Relaxed structures: MgCd2ZnSe4

One point defect at a time was put into MgCd2ZnSe4: Mg vacancy; Zn vacancy; Se vacancy. The perfect cell has 32 atoms. Its lattice was held, and the atoms relaxed.

A neutral Mg vacancy in MgCd2ZnSe4 (P-42m), 32-atom cell, spin-polarized, relaxed in r2SCAN:
{"group": "I-42m", "cell": {"a": 11.935, "c": 11.94}, "sites": [["Cd", "16j", 0.0027, 0.2456, 0.2427], ["Mg", "2b", 0, 0, 0.5], ["Mg", "4c", 0, 0.5, 0], ["Se", "8i", 0.1243, 0.1243, 0.105], ["Se", "8i", 0.128, 0.128, 0.6195], ["Se", "16j", 0.1273, 0.369, 0.3824], ["Zn", "8i", 0.2493, 0.2493, 0.0026]]}

A neutral Mg vacancy in MgCd2ZnSe4 (P-42m), 32-atom cell, spin-polarized, relaxed in PBEsol:
{"group": "I-42m", "cell": {"a": 11.878, "c": 11.831}, "sites": [["Cd", "16j", 0.0037, 0.2449, 0.2424], ["Mg", "2b", 0, 0, 0.5], ["Mg", "4c", 0, 0.5, 0], ["Se", "8i", 0.1212, 0.1212, 0.1028], ["Se", "8i", 0.129, 0.129, 0.6202], ["Se", "16j", 0.1283, 0.3685, 0.3815], ["Zn", "8i", 0.2479, 0.2479, 0.0035]]}

A neutral Zn vacancy in MgCd2ZnSe4 (P-42m), 32-atom cell, spin-polarized, relaxed in r2SCAN:
{"group": "I-42m", "cell": {"a": 11.935, "c": 11.94}, "sites": [["Cd", "16j", 0.0039, 0.2471, 0.2464], ["Mg", "8i", 0.2497, 0.2497, 0.0023], ["Se", "8i", 0.12, 0.12, 0.112], ["Se", "8i", 0.1207, 0.1207, 0.6181], ["Se", "16j", 0.1214, 0.3785, 0.3833], ["Zn", "2b", 0, 0, 0.5], ["Zn", "4c", 0, 0.5, 0]]}

A neutral Zn vacancy in MgCd2ZnSe4 (P-42m), 32-atom cell, spin-polarized, relaxed in PBEsol:
{"group": "I-42m", "cell": {"a": 11.878, "c": 11.831}, "sites": [["Cd", "16j", 0.0057, 0.246, 0.246], ["Mg", "8i", 0.2479, 0.2479, 0.0038], ["Se", "8i", 0.1151, 0.1151, 0.1094], ["Se", "8i", 0.1207, 0.1207, 0.6188], ["Se", "16j", 0.1208, 0.3783, 0.8824], ["Zn", "2b", 0, 0, 0.5], ["Zn", "4c", 0, 0.5, 0]]}

A neutral Se vacancy in MgCd2ZnSe4 (P-42m), 32-atom cell, relaxed in r2SCAN:
31
Lattice="-5.9673 -5.9673 -5.9701 5.9673 5.9673 -5.9701 5.9673 -5.9673 5.9701" pbc="T T T"
Se 1.431 1.431 -10.487
Se 1.459 -1.487 -7.365
Se -1.469 -4.481 -7.298
Se 4.557 1.498 -7.346
Zn 0.345 0.345 -6.291
Zn 0.048 -5.932 -5.942
Mg 2.968 -3.065 -5.935
Mg 3.006 3.006 -5.946
Mg -2.99 -2.99 -5.831
Se 4.499 -1.444 -4.592
Se 1.278 -4.366 -4.474
Se 1.475 1.475 -4.508
Se 4.531 4.531 -4.533
Cd -0.552 -2.591 -3.243
Cd -2.905 -5.961 -2.953
Cd 2.887 -5.938 -3.029
Cd 5.973 -2.905 -2.953
Cd 5.997 2.887 -3.029
Cd -0.072 -8.959 -2.896
Cd 2.976 -0.072 -2.896
Se 4.48 -4.508 -1.394
Se 1.332 -1.531 -1.44
Se 7.465 -1.41 -1.376
Se 10.404 1.332 -1.44
Se 1.486 -7.437 -1.328
Zn 0.036 -5.919 0.028
Mg 2.903 -3 0.035
Zn 0.005 0.005 -0.029
Se 4.523 -1.468 1.379
Se 1.601 -4.689 1.497
Cd 3.376 -6.519 2.727

A neutral Se vacancy in MgCd2ZnSe4 (P-42m), 32-atom cell, relaxed in PBEsol:
31
Lattice="-5.9391 -5.9391 -5.9156 5.9391 5.9391 -5.9156 5.9391 -5.9391 5.9156" pbc="T T T"
Se -1.42 -1.42 -10.406
Se 1.429 1.429 -10.398
Se 1.451 -1.484 -7.31
Se 4.54 1.483 -7.294
Se -1.47 -4.454 -7.227
Zn 0.338 0.338 -6.235
Zn 0.041 -5.897 -5.896
Mg 2.958 -3.058 -5.88
Mg 2.99 2.99 -5.895
Mg -2.912 -2.912 -5.696
Se 4.483 -1.429 -4.545
Se 1.464 1.464 -4.456
Se 1.261 -4.349 -4.422
Cd -0.553 -2.596 -3.211
Cd 2.868 -5.918 -2.999
Cd 5.96 2.868 -2.999
Cd -0.065 -8.915 -2.865
Cd -2.904 -5.934 -2.934
Cd 5.944 -2.904 -2.934
Cd 2.964 -0.065 -2.865
Se 1.307 -1.524 -1.451
Se 10.355 1.307 -1.451
Se 4.455 -4.488 -1.394
Se 7.422 -1.399 -1.378
Se 1.485 -7.409 -1.311
Zn 0.042 -5.898 0.02
Mg 2.881 -2.981 0.035
Zn 0.012 0.012 -0.034
Se 4.511 -1.456 1.371
Se 1.59 -4.679 1.493
Cd 3.343 -6.492 2.704
